Relaxed structures: Sr3LaPt8

One point defect at a time was put into Sr3LaPt8: La-on-Sr antisite (next to 1 La, 12 Pt and 3 Sr); Pt vacancy (site 1 of 4). The perfect cell has 36 atoms. Its lattice was held, and the atoms relaxed.

A neutral La-on-Sr antisite (next to 1 La, 12 Pt and 3 Sr) in Sr3LaPt8 (Cm), 36-atom cell, relaxed in r2SCAN:
36
Lattice="0 3.1955 -9.0137 0 -9.5864 0 -8.3021 4.7932 0" pbc="T T T"
Sr -2.767 -1.593 -9.011
Sr -5.536 3.2 -9.011
Sr 0 3.19 -9.01
Pt -2.768 -4.792 -8.404
Pt -5.535 0.001 -8.404
Pt 0 0.001 -8.414
La 0 -3.198 -7.856
La -5.534 -3.196 -7.822
La -2.768 1.597 -7.822
Pt -1.375 -5.579 -6.161
Pt -2.751 -3.194 -6.162
Pt -6.927 -0.786 -6.161
Pt -4.136 -0.808 -6.17
Pt -1.377 -0.812 -6.164
Pt -5.551 1.599 -6.162
Pt 0 1.614 -6.17
Pt -6.926 3.981 -6.164
Pt -4.166 3.985 -6.17
Sr -5.534 -3.196 -4.417
La 0 -3.194 -4.404
Sr -2.768 1.598 -4.417
Pt 0 -6.357 -3.895
Pt -2.733 -1.616 -3.893
Pt -5.569 3.177 -3.893
Sr -2.811 -4.819 -3.335
Sr -5.491 -0.026 -3.335
Sr 0 0.049 -3.336
Pt 0 -4.789 -1.653
Pt -1.383 -7.178 -1.619
Pt -5.544 -4.802 -1.613
Pt -6.919 -2.385 -1.619
Pt -4.138 -2.401 -1.615
Pt -1.382 -2.396 -1.648
Pt -2.758 -0.009 -1.613
Pt -6.92 2.397 -1.648
Pt -4.164 2.393 -1.615

A neutral La-on-Sr antisite (next to 1 La, 12 Pt and 3 Sr) in Sr3LaPt8 (Cm), 36-atom cell, relaxed in PBEsol:
36
Lattice="0.0001 3.1667 -8.9396 -0.0001 -9.5 0.0001 -8.2273 4.7499 0.0001" pbc="T T T"
Sr -2.741 -1.58 -8.932
Sr -5.486 3.17 -8.932
Sr 0 3.162 -8.931
Pt -2.743 -4.749 -8.335
Pt -5.484 0.001 -8.335
Pt 0 0.001 -8.344
La -5.484 -3.168 -7.76
La 0 -3.169 -7.79
La -2.743 1.583 -7.76
Pt -1.363 -5.529 -6.11
Pt -2.727 -3.165 -6.111
Pt -6.864 -0.779 -6.11
Pt -4.1 -0.8 -6.118
Pt -1.364 -0.805 -6.113
Pt -5.5 1.585 -6.111
Pt 0 1.598 -6.119
Pt -6.863 3.945 -6.113
Pt -4.127 3.95 -6.118
Sr -5.484 -3.167 -4.385
La 0 -3.165 -4.378
Sr -2.743 1.583 -4.385
Pt 0 -6.301 -3.862
Pt -2.711 -1.6 -3.86
Pt -5.516 3.15 -3.86
Sr -2.781 -4.773 -3.307
Sr -5.446 -0.023 -3.307
Sr 0 0.044 -3.307
Pt -1.37 -7.115 -1.607
Pt -5.493 -4.759 -1.602
Pt 0 -4.746 -1.637
Pt -6.857 -2.365 -1.606
Pt -4.102 -2.378 -1.603
Pt -1.369 -2.375 -1.633
Pt -2.735 -0.009 -1.602
Pt -6.858 2.375 -1.633
Pt -4.125 2.372 -1.603

A neutral Pt vacancy (site 1 of 4) in Sr3LaPt8 (Cm), 36-atom cell, relaxed in r2SCAN:
35
Lattice="0 3.1955 -9.0137 0 -9.5864 0 -8.3021 4.7932 0" pbc="T T T"
Sr -2.767 -1.671 -8.998
Pt -5.546 -0.002 -8.406
Pt -8.29 4.791 -8.406
La -5.567 -3.178 -7.806
La -8.27 1.615 -7.806
La -2.767 1.565 -7.833
Pt -1.412 -5.572 -6.174
Pt -2.767 -3.226 -6.159
Pt -6.942 -0.797 -6.177
Pt -4.143 -0.821 -6.187
Pt -1.392 -0.821 -6.187
Pt -5.522 1.62 -6.188
Pt -0.013 1.62 -6.188
Pt -6.894 3.996 -6.177
Pt -4.123 4.015 -6.174
Sr -2.767 1.596 -4.455
Sr -5.536 -3.195 -4.395
Sr -8.301 1.598 -4.395
Pt -8.274 -1.594 -3.895
Pt -2.767 -1.604 -3.895
Pt -5.562 3.199 -3.895
Sr -5.535 0 -3.355
Sr 0.001 0 -3.355
Sr -2.767 -4.79 -3.317
Pt -2.767 0.028 -1.658
Pt -1.411 -7.208 -1.65
Pt -5.532 -4.811 -1.597
Pt -0.003 -4.811 -1.597
Pt -6.933 -2.386 -1.603
Pt -4.138 -2.391 -1.596
Pt -1.396 -2.391 -1.596
Pt -6.904 2.407 -1.603
Pt -4.124 2.379 -1.65
Sr -0.056 -9.552 -0.002
Sr -5.478 0.035 -0.002

A neutral Pt vacancy (site 1 of 4) in Sr3LaPt8 (Cm), 36-atom cell, relaxed in PBEsol:
35
Lattice="0.0001 3.1667 -8.9396 -0.0001 -9.5 0.0001 -8.2273 4.7499 0.0001" pbc="T T T"
Sr -0.055 -6.299 -8.937
Sr -2.742 -1.655 -8.918
Sr -5.43 3.201 -8.937
Pt -5.498 -0.001 -8.336
Pt -8.214 4.749 -8.336
La -2.742 1.55 -7.769
La -5.516 -3.15 -7.742
La -8.196 1.6 -7.742
Pt -1.399 -5.521 -6.12
Pt -2.742 -3.197 -6.1
Pt -6.878 -0.79 -6.125
Pt -4.106 -0.811 -6.136
Pt -1.379 -0.811 -6.136
Pt -5.473 1.604 -6.137
Pt -0.012 1.604 -6.137
Pt -6.834 3.96 -6.125
Pt -4.086 3.979 -6.12
Sr -5.488 -3.166 -4.364
Sr -8.224 1.584 -4.364
Sr -2.742 1.582 -4.425
Pt -8.207 -1.58 -3.863
Pt -2.742 -1.59 -3.863
Pt -5.505 3.17 -3.863
Sr -2.742 -4.747 -3.286
Sr -5.487 -0.001 -3.327
Sr -8.225 4.749 -3.327
Pt -2.742 0.028 -1.653
Pt -1.398 -7.143 -1.638
Pt -5.482 -4.768 -1.583
Pt -0.003 -4.768 -1.583
Pt -6.87 -2.366 -1.593
Pt -4.101 -2.369 -1.583
Pt -1.383 -2.369 -1.583
Pt -6.842 2.384 -1.593
Pt -4.087 2.357 -1.638
